Relaxed structures from a DFT study of V on C's site in C (Fd-3m); neutral

They can include metastable forms, forms that only their symmetry keeps from distorting, and reference structures, such as a clean host or a free molecule. Many lattices were held, and may come from another functional.

A supercell with the defect (63 C and 1 V atoms, net moment 1 μB), relaxed in r2SCAN:
64
Lattice="0 0 7.1222 0 -7.1222 0 7.1222 0 0" pbc="T T T"
V 0.445 -6.677 0.444
C 4.005 -6.677 0.445
C 2.261 -4.864 0.43
C 0.444 -3.116 0.445
C 4.005 -3.116 0.445
C 5.749 -1.367 0.43
C 5.75 -4.865 0.46
C 2.261 -1.367 0.461
C 3.123 -5.786 1.336
C 1.334 -4.003 1.332
C 4.873 -3.984 1.332
C 3.137 -2.248 1.332
C 6.676 -2.229 1.332
C 4.887 -0.446 1.336
C 6.518 -5.642 1.48
C 1.493 -0.59 1.48
C 0.432 -4.874 2.249
C 4 -4.893 2.229
C 2.226 -3.121 2.227
C 5.785 -3.111 2.227
C 0.457 -1.359 2.249
C 4.011 -1.339 2.229
C 2.261 -6.692 2.258
C 5.75 -6.662 2.258
C 1.334 -5.79 3.119
C 4.873 -5.79 3.138
C 3.112 -4.007 3.115
C 6.68 -3.989 3.133
C 1.331 -2.243 3.133
C 4.898 -2.224 3.115
C 3.137 -0.442 3.138
C 6.676 -0.441 3.119
C 0.444 -6.677 4.006
C 4.005 -6.677 4.006
C 2.226 -4.895 4.001
C 5.785 -4.896 4.011
C 0.444 -3.116 4.006
C 4.005 -3.116 4.006
C 2.226 -1.336 4.012
C 5.785 -1.336 4.001
C 3.138 -5.79 4.874
C 6.676 -5.79 4.893
C 1.331 -3.989 4.879
C 4.898 -4.007 4.898
C 3.112 -2.224 4.898
C 6.68 -2.243 4.879
C 1.334 -0.441 4.893
C 4.873 -0.442 4.875
C 2.261 -6.662 5.755
C 5.749 -6.693 5.755
C 0.457 -4.873 5.764
C 4.011 -4.893 5.784
C 2.226 -3.111 5.786
C 5.785 -3.121 5.786
C 0.432 -1.359 5.764
C 4 -1.339 5.784
C 1.494 -5.641 6.532
C 6.517 -0.59 6.532
C 4.887 -5.786 6.677
C 3.138 -3.984 6.68
C 6.676 -4.003 6.681
C 1.334 -2.229 6.681
C 4.873 -2.248 6.68
C 3.123 -0.446 6.677

A supercell with the defect (215 C and 1 V atoms, net moment 1 μB), relaxed in r2SCAN:
216
Lattice="0 0 10.6834 0 -10.6834 0 10.6834 0 0" pbc="T T T"
V 0.454 -10.243 0.441
C 4.016 -10.238 0.445
C 7.558 -10.238 0.445
C 5.787 -8.455 0.445
C 2.27 -8.42 0.429
C 0.445 -6.673 0.445
C 4.023 -6.661 0.443
C 7.551 -6.661 0.447
C 2.228 -4.897 0.445
C 5.787 -4.897 0.445
C 9.346 -4.897 0.445
C 0.445 -3.12 0.445
C 4.023 -3.133 0.447
C 7.551 -3.133 0.443
C 9.303 -1.372 0.43
C 5.787 -1.339 0.445
C 9.304 -8.421 0.461
C 2.271 -1.374 0.462
C 3.132 -9.347 1.336
C 6.671 -9.345 1.338
C 1.336 -7.56 1.332
C 4.901 -7.562 1.336
C 8.424 -7.536 1.336
C 3.12 -5.784 1.336
C 6.67 -5.779 1.336
C 10.236 -5.784 1.337
C 1.337 -4.009 1.338
C 4.904 -4.014 1.336
C 8.454 -4.009 1.336
C 3.151 -2.258 1.336
C 6.673 -2.231 1.337
C 10.237 -2.233 1.332
C 4.902 -0.448 1.338
C 8.44 -0.446 1.337
C 10.076 -9.204 1.479
C 1.5 -0.595 1.487
C 5.787 -10.238 2.229
C 4.012 -8.456 2.227
C 7.552 -8.451 2.233
C 2.226 -6.676 2.226
C 5.785 -6.674 2.228
C 9.341 -6.666 2.23
C 0.445 -4.897 2.227
C 4.009 -4.898 2.228
C 7.565 -4.895 2.228
C 2.233 -3.128 2.231
C 5.788 -3.12 2.228
C 9.347 -3.118 2.226
C 4.022 -1.343 2.233
C 7.561 -1.337 2.228
C 2.27 -10.254 2.264
C 9.304 -10.222 2.262
C 0.431 -8.431 2.252
C 0.458 -1.364 2.254
C 1.336 -9.352 3.123
C 4.901 -9.347 3.121
C 8.424 -9.348 3.147
C 3.116 -7.568 3.116
C 6.671 -7.563 3.12
C 10.237 -7.542 3.141
C 1.336 -5.785 3.119
C 4.896 -5.787 3.118
C 8.454 -5.782 3.12
C 3.119 -4.011 3.12
C 6.678 -4.006 3.118
C 10.238 -4.009 3.119
C 1.336 -2.252 3.143
C 4.903 -2.23 3.121
C 8.457 -2.225 3.116
C 3.151 -0.446 3.148
C 6.673 -0.446 3.121
C 10.237 -0.441 3.124
C 0.445 -10.239 4.01
C 4.023 -10.24 4.023
C 7.551 -10.236 4.022
C 2.226 -8.458 4.008
C 5.785 -8.455 4.01
C 9.341 -8.453 4.017
C 0.443 -6.665 4.018
C 4.006 -6.677 4.006
C 7.566 -6.675 4.008
C 2.228 -4.899 4.009
C 5.787 -4.897 4.007
C 9.346 -4.895 4.009
C 0.447 -3.129 4.019
C 4.008 -3.119 4.009
C 7.568 -3.116 4.007
C 2.233 -1.341 4.018
C 5.789 -1.338 4.01
C 9.347 -1.336 4.008
C 3.12 -9.348 4.9
C 6.67 -9.348 4.904
C 10.236 -9.346 4.9
C 1.336 -7.564 4.899
C 4.896 -7.566 4.897
C 8.454 -7.564 4.901
C 3.117 -5.787 4.896
C 6.676 -5.786 4.898
C 10.238 -5.781 4.902
C 1.336 -4.012 4.903
C 4.897 -4.007 4.898
C 8.457 -4.006 4.896
C 3.119 -2.229 4.902
C 6.678 -2.227 4.897
C 10.238 -2.229 4.899
C 1.337 -0.447 4.9
C 4.904 -0.446 4.904
C 8.454 -0.445 4.9
C 2.228 -10.238 5.787
C 5.787 -10.238 5.787
C 9.346 -10.238 5.787
C 0.445 -8.456 5.787
C 4.009 -8.456 5.785
C 7.565 -8.456 5.788
C 2.228 -6.675 5.785
C 5.787 -6.676 5.787
C 9.346 -6.675 5.788
C 0.445 -4.897 5.787
C 4.007 -4.897 5.787
C 7.567 -4.897 5.787
C 2.228 -3.118 5.789
C 5.787 -3.117 5.787
C 9.346 -3.118 5.785
C 0.445 -1.337 5.787
C 4.009 -1.338 5.789
C 7.565 -1.338 5.785
C 1.337 -9.346 6.674
C 4.904 -9.347 6.669
C 8.454 -9.347 6.674
C 3.119 -7.563 6.672
C 6.678 -7.566 6.677
C 10.238 -7.564 6.675
C 1.336 -5.781 6.671
C 4.897 -5.786 6.676
C 8.457 -5.787 6.677
C 3.117 -4.006 6.678
C 6.676 -4.007 6.676
C 10.238 -4.012 6.672
C 1.336 -2.228 6.675
C 4.896 -2.227 6.677
C 8.454 -2.229 6.672
C 3.12 -0.445 6.674
C 6.67 -0.445 6.67
C 10.236 -0.447 6.674
C 0.445 -10.238 7.564
C 4.023 -10.236 7.551
C 7.551 -10.24 7.551
C 2.233 -8.452 7.555
C 5.788 -8.455 7.563
C 9.347 -8.457 7.565
C 0.447 -6.664 7.554
C 4.008 -6.675 7.565
C 7.568 -6.677 7.567
C 2.228 -4.895 7.565
C 5.787 -4.897 7.566
C 9.346 -4.898 7.565
C 0.443 -3.128 7.555
C 4.006 -3.116 7.567
C 7.565 -3.118 7.565
C 2.226 -1.335 7.566
C 5.785 -1.338 7.564
C 9.341 -1.34 7.556
C 3.151 -9.347 8.426
C 1.336 -7.541 8.431
C 10.237 -2.251 8.433
C 8.423 -0.445 8.426
C 10.237 -9.351 8.45
C 6.673 -9.347 8.453
C 4.903 -7.563 8.453
C 8.457 -7.568 8.458
C 3.119 -5.781 8.454
C 6.678 -5.787 8.456
C 10.238 -5.784 8.455
C 1.336 -4.008 8.455
C 4.896 -4.006 8.456
C 8.454 -4.011 8.454
C 3.116 -2.225 8.458
C 6.671 -2.23 8.453
C 1.336 -0.44 8.451
C 4.901 -0.446 8.453
C 9.303 -10.253 9.311
C 2.271 -10.221 9.31
C 5.787 -10.238 9.345
C 4.022 -8.45 9.341
C 7.561 -8.456 9.346
C 0.458 -8.429 9.32
C 2.233 -6.665 9.343
C 5.789 -6.673 9.345
C 9.347 -6.675 9.348
C 0.445 -4.896 9.346
C 4.009 -4.895 9.346
C 7.565 -4.898 9.346
C 2.226 -3.118 9.348
C 5.785 -3.12 9.345
C 9.341 -3.127 9.343
C 0.431 -1.362 9.321
C 4.012 -1.337 9.346
C 7.552 -1.343 9.341
C 1.5 -9.196 10.088
C 10.071 -0.591 10.092
C 4.902 -9.345 10.236
C 8.44 -9.347 10.238
C 6.673 -7.562 10.237
C 10.237 -7.56 10.242
C 3.151 -7.535 10.238
C 1.337 -5.783 10.236
C 4.904 -5.779 10.238
C 8.454 -5.784 10.238
C 3.12 -4.009 10.238
C 6.67 -4.014 10.238
C 10.236 -4.009 10.237
C 8.423 -2.257 10.238
C 1.336 -2.233 10.243
C 4.901 -2.231 10.238
C 3.133 -0.445 10.238
C 6.671 -0.448 10.236

A supercell with the defect (63 C and 1 V atoms, net moment 1 μB), relaxed in HSE06 with r2SCAN's correction to the forces for the k-mesh:
64
Lattice="0 0 7.0868 0 -7.0868 0 7.0868 0 0" pbc="T T T"
V 0.443 -6.647 0.439
C 3.987 -6.645 0.442
C 2.253 -4.84 0.429
C 0.444 -3.101 0.442
C 3.987 -3.101 0.443
C 5.721 -1.363 0.429
C 5.722 -4.84 0.456
C 2.253 -1.362 0.456
C 3.108 -5.756 1.331
C 1.328 -3.982 1.326
C 4.849 -3.964 1.327
C 3.122 -2.236 1.326
C 6.643 -2.217 1.326
C 4.863 -0.443 1.33
C 6.485 -5.612 1.474
C 1.487 -0.586 1.475
C 2.253 -6.658 2.247
C 5.722 -6.631 2.247
C 3.983 -4.87 2.217
C 0.433 -4.849 2.238
C 2.217 -3.106 2.215
C 5.758 -3.097 2.215
C 0.455 -1.353 2.238
C 3.992 -1.333 2.217
C 1.328 -5.76 3.104
C 4.849 -5.76 3.123
C 3.097 -3.986 3.1
C 6.647 -3.968 3.119
C 1.325 -2.231 3.119
C 4.874 -2.213 3.1
C 3.122 -0.439 3.123
C 6.643 -0.439 3.104
C 0.444 -6.645 3.986
C 3.987 -6.644 3.986
C 2.217 -4.872 3.981
C 5.758 -4.872 3.99
C 0.443 -3.101 3.985
C 3.987 -3.101 3.986
C 2.217 -1.331 3.99
C 5.758 -1.331 3.981
C 3.122 -5.76 4.851
C 6.643 -5.76 4.87
C 1.325 -3.968 4.856
C 4.874 -3.986 4.874
C 3.097 -2.213 4.874
C 6.647 -2.232 4.855
C 1.328 -0.439 4.87
C 4.849 -0.439 4.851
C 5.721 -6.658 5.724
C 2.253 -6.631 5.725
C 0.455 -4.849 5.733
C 0.432 -1.354 5.733
C 3.992 -4.87 5.754
C 2.217 -3.097 5.756
C 5.758 -3.106 5.756
C 3.983 -1.333 5.754
C 1.488 -5.612 6.5
C 6.483 -0.589 6.498
C 4.863 -5.756 6.644
C 3.122 -3.964 6.648
C 6.643 -3.982 6.648
C 1.328 -2.217 6.648
C 4.849 -2.236 6.647
C 3.108 -0.443 6.644

A supercell with the defect (63 C and 1 V atoms, net moment 1 μB), relaxed in PBEsol with r2SCAN's correction to the forces for the k-mesh:
64
Lattice="0 0 7.1099 0 -7.1099 0 7.1099 0 0" pbc="T T T"
V 0.445 -6.666 0.444
C 4 -6.666 0.444
C 2.253 -4.858 0.432
C 0.445 -3.111 0.444
C 4 -3.111 0.444
C 5.747 -1.364 0.432
C 5.747 -4.858 0.455
C 2.253 -1.364 0.455
C 3.115 -5.777 1.333
C 1.331 -3.994 1.333
C 4.867 -3.978 1.331
C 3.13 -2.241 1.331
C 6.665 -2.226 1.333
C 4.882 -0.443 1.333
C 6.513 -5.625 1.485
C 1.483 -0.595 1.485
C 3.996 -4.887 2.223
C 2.225 -3.116 2.223
C 5.776 -3.107 2.223
C 4.005 -1.336 2.223
C 2.253 -6.678 2.251
C 5.747 -6.655 2.251
C 0.434 -4.858 2.251
C 0.457 -1.364 2.251
C 1.331 -5.777 3.116
C 4.867 -5.779 3.132
C 3.108 -4 3.11
C 6.667 -3.978 3.132
C 1.329 -2.241 3.132
C 4.889 -2.22 3.11
C 3.13 -0.441 3.132
C 6.665 -0.443 3.116
C 0.445 -6.666 3.998
C 4 -6.666 3.998
C 2.225 -4.887 3.994
C 5.776 -4.887 4.003
C 0.445 -3.111 3.998
C 4 -3.111 3.998
C 2.225 -1.336 4.003
C 5.776 -1.336 3.994
C 3.13 -5.779 4.868
C 6.665 -5.777 4.884
C 1.329 -3.978 4.868
C 4.889 -4 4.89
C 3.108 -2.22 4.89
C 6.667 -2.241 4.868
C 1.331 -0.443 4.884
C 4.867 -0.441 4.868
C 2.253 -6.655 5.745
C 5.747 -6.678 5.745
C 0.457 -4.858 5.746
C 0.434 -1.364 5.746
C 4.005 -4.887 5.774
C 2.225 -3.107 5.774
C 5.776 -3.116 5.774
C 3.996 -1.336 5.774
C 1.483 -5.625 6.515
C 6.513 -0.595 6.515
C 4.882 -5.777 6.667
C 3.13 -3.978 6.669
C 6.665 -3.994 6.667
C 1.331 -2.226 6.667
C 4.867 -2.241 6.669
C 3.115 -0.443 6.667
